Hexagonal W2S3Te from first principles

W2S3Te was modelled from W2S3Te (P3m1; itself made from WS2 by substitution) by rearranging the S and Te atoms into a pattern of space group P3m1.

The geometry is from PBE+D3(BJ) (GPAW, 500 eV cutoff) under symmetry constraints. Single-point runs followed with the hybrid HSE06 (VASP). Values from the machine-learned potential PET-MAD-S 1.6+D3(BJ) follow a separate relaxation.

Computing times, on virtual CPUs of a shared server
Method | k-points | One run
PBE+D3(BJ) (GPAW) | 10×10×1 | 7 min on 4 CPUs
r2SCAN (VASP) | 10×10×1 | not given
HSE06 (VASP) | 5×5×1 | not given
PET-MAD-S 1.6+D3(BJ) | n/a | 1.4 s on 1 CPU
One run is the wall time to compute the 12-atom cell from scratch, at fixed geometry with those k-points, plus any analysis of its bands, orbitals and charges, which differs between methods.

Spin-orbit coupling is left out of the properties listed below, though the crystal holds Te and W. The formation energy's elemental references include the S8 molecule.

The crystal is hexagonal (P-6m2). Its primitive cell in extended XYZ format, in Å:
12
Lattice="1.6143 -2.7961 0 -3.2287 0 0 0 0 -25.086" pbc="T T T"
S 0 -1.864 -10.957
S -1.614 -0.932 -1.841
S -1.614 -0.932 -13.874
S 0 -1.864 -7.858
S -1.614 -0.932 -4.941
S -1.614 -0.932 -16.974
Te 0 -1.864 -23.887
Te 0 -1.864 -20.013
W -1.614 -0.932 -9.407
W -1.614 -0.932 -21.95
W 0 -1.864 -3.392
W 0 -1.864 -15.422

Property | Method and value
Band gap (eV) | PBE+D3(BJ) gives 0.07, HSE06 gives 0.31
Formation energy (eV/atom) | PBE+D3(BJ) gives −0.689, PET-MAD-S 1.6+D3(BJ) gives −0.730
Volume per atom (Å³) | PBE+D3(BJ) gives 18.87, PET-MAD-S 1.6+D3(BJ) gives 19.49
Bulk modulus (GPa) | PET-MAD-S 1.6+D3(BJ) gives 67

At 0 K, PET-MAD-S 1.6+D3(BJ) finds no imaginary vibration in a supercell of 48 atoms. In PBE+D3(BJ) another ordering, of space group P3m1, lies 5 meV/atom lower.